Relaxed structures: RbNiCl3

In RbNiCl3, a fraction x of the Rb atoms was replaced by Cs. Every composition used one cell of 10 atoms with 2 of these sites, and the atoms and the lattice relaxed.

RbNiCl3 (P63/mmc), spin-polarized, relaxed in r2SCAN+rVV10:
{"group": "P6_3/mmc", "cell": {"a": 6.884, "c": 5.836}, "sites": [["Cl", "6h", 0.1593, 0.3187, 0.25], ["Ni", "2a", 0, 0, 0], ["Rb", "2d", "1/3", "2/3", 0.75]]}

CsRbNi2Cl6 (P-6m2), spin-polarized, relaxed in r2SCAN+rVV10:
{"group": "P-6m2", "cell": {"a": 7.001, "c": 5.862}, "sites": [["Cl", "3j", 0.1572, 0.3143, 0], ["Cl", "3k", 0.3125, 0.1563, 0.5], ["Cs", "1e", "2/3", "1/3", 0], ["Ni", "2g", 0, 0, 0.2495], ["Rb", "1d", "1/3", "2/3", 0.5]]}

CsNiCl3 (P63/mmc), spin-polarized, relaxed in PBE:
{"group": "P6_3/mmc", "cell": {"a": 7.363, "c": 6.013}, "sites": [["Cl", "6h", 0.1486, 0.2971, 0.25], ["Cs", "2d", "1/3", "2/3", 0.75], ["Ni", "2a", 0, 0, 0]]}

CsNiCl3 (P63/mmc), spin-polarized, relaxed in r2SCAN+rVV10:
{"group": "P6_3/mmc", "cell": {"a": 7.105, "c": 5.882}, "sites": [["Cl", "6h", 0.1544, 0.3087, 0.25], ["Cs", "2d", "1/3", "2/3", 0.75], ["Ni", "2a", 0, 0, 0]]}
